Fe3CoNi8 (Cmmm)

The starting structure is that of Ni3Fe (Pm-3m), with 1/9 of the Ni replaced by Co in one ordered arrangement.

How was it computed?
The geometry is from PBEsol (VASP, 450 eV cutoff) under symmetry constraints. Values from the hybrid HSE06 (our DFT code) and the machine-learned potential PET-OMat-S follow a separate relaxation.

Computing times, on virtual CPUs of a shared Intel Xeon server
Method | k-points | One run
PBEsol (VASP) | 7×7×9 | not given
mBEEF (VASP) | 7×7×9 | not given
r2SCAN+rVV10 (our DFT code) | 7×7×9 | 4.3 min on 6 CPUs
HSE06 (our DFT code) | 7×7×9 | 28 min on 16 CPUs
PET-OMat-S | n/a | under 1 s on 1 CPU
PBEsol+DMFT (w2dynamics) | 10×8×8 | not given
One run is the wall time to compute the 12-atom cell from scratch, at fixed geometry with those k-points, plus any analysis of its bands, orbitals and charges, which differs between methods. DMFT's k-points and times are for primitive cells, which can have fewer atoms, and one run covers its bands and all the iterations of its loop.

HSE06 tends to make a metal's bands too wide and its moments too large, so a GGA is often nearer to measurement. The density of states is a broadened average over interpolated bands, and can be 20% or more from the value at the Fermi level itself. The spins were started parallel, and another order may lie lower. The k-mesh alone can make changes of about 3% in the density of states, so its trend here is hardly resolved.

Where are the atoms?
The crystal is orthorhombic (Cmmm). Its primitive cell in extended XYZ format, in Å:
12
Lattice="-6.2089 -4.6604 0 7.7633 -0.0002 0 0 0 3.5118" pbc="T T T"
Fe 0 0 0
Fe 3.091 -1.558 0
Fe -1.537 -3.102 0
Co 0.777 -2.33 0
Ni 0.001 -3.885 1.756
Ni 2.331 -3.108 1.756
Ni 1.553 -0.776 1.756
Ni 3.882 0 1.756
Ni -3.873 -3.881 0
Ni -3.104 -2.33 1.756
Ni -0.776 -1.553 1.756
Ni 5.428 -0.779 0

What is known of its stability?
At 0 K, PET-OMat-S finds no imaginary vibration in a supercell of 24 atoms.

What does the calculation predict?
Property | PBEsol | HSE06 | PET-OMat-S
Formation energy (eV/atom) | −0.073 | −0.256 | −0.080
Spin moment per atom (μB) | 1.25 | 1.48 | n/a
Volume per atom (Å³) | 10.59 | 11.21 | 11.00
Bulk modulus (GPa) | n/a | n/a | 170
Density of states within 0.4 eV of E_F (states/eV per atom) | 0.83 | 0.20 | n/a

It has no band gap in PBEsol, and the states at the Fermi level are mainly Ni d. It has none in HSE06 either. Dynamical mean-field theory (PBEsol+DMFT in w2dynamics; U = 7.3 eV and J = 0.88 eV on Co d; U = 6.6 eV and J = 0.82 eV on Fe d; U = 8.5 eV and J = 0.93 eV on Ni d) describes the paramagnet at 600 K. Such results depend on U and J. The paramagnet is a bad metal, in which d electrons of Fe scatter too strongly to form quasiparticles, so it has no mass enhancement. It has unscreened d moments of up to 2.5 μB.